Relaxed structures: AlPO4

In AlPO4, every Al atom was replaced by B or Ga. Each began in the structure of AlPO4, and the atoms and the lattice relaxed within its symmetry.

GaPO4 (I-4), held on the lattice of AlPO4, relaxed in PBEsol (VASP):
{"group": "I-4", "cell": {"a": 5.051, "c": 7.417}, "sites": [["Ga", "2a", 0, 0, 0], ["O", "8g", 0.122, 0.2777, 0.1341], ["P", "2c", 0, 0.5, 0.25]]}
